In3Al3P2Sb4 (P3m1)

The starting structure is that of InSb (F-43m), with 1/2 of the In replaced by Al and 1/3 of the Sb replaced by P in one ordered arrangement.

Method
The geometry is from PBE (VASP, 450 eV cutoff) under symmetry constraints. Values from the machine-learned potential PET-OMat-S follow a separate relaxation.

Computing times, on virtual CPUs of a shared server
Method | k-points | One run
PBE (VASP) | 6×6×1 | not given
SCAN (GPAW) | 6×6×1 | 5 min on 4 CPUs
HSE06 (VASP) | 4×4×1 | not given
PET-OMat-S | n/a | under 1 s on 1 CPU
One run is the wall time to compute the 12-atom cell from scratch, at fixed geometry with those k-points, plus any analysis of its bands, orbitals and charges, which differs between methods.

The formation energy's elemental references include orthorhombic P.

Structure
The crystal is trigonal (P3m1). Its primitive cell in POSCAR format:
In3Al3P2Sb4
1.0
2.1907 -3.7944 0
-4.3814 0 0
0 0 -21.5643
Al P In Sb
3 2 3 4
Direct
0.3333 0.6667 0.825
0.6667 0.3333 0.6572
0 0 0.5187
0.6667 0.3333 0.5464
0.6667 0.3333 0.0364
0 0 0
0.3333 0.6667 0.3407
0.6667 0.3333 0.1555
0 0 0.8669
0.3333 0.6667 0.7
0 0 0.3938
0.3333 0.6667 0.2093

Properties
Method | Formation energy (eV/atom) | Bulk modulus (GPa)
PBE | −0.152 | 48
PET-OMat-S | −0.147 | 47

Stability
At 0 K, PBE finds no imaginary vibration at the zone centre.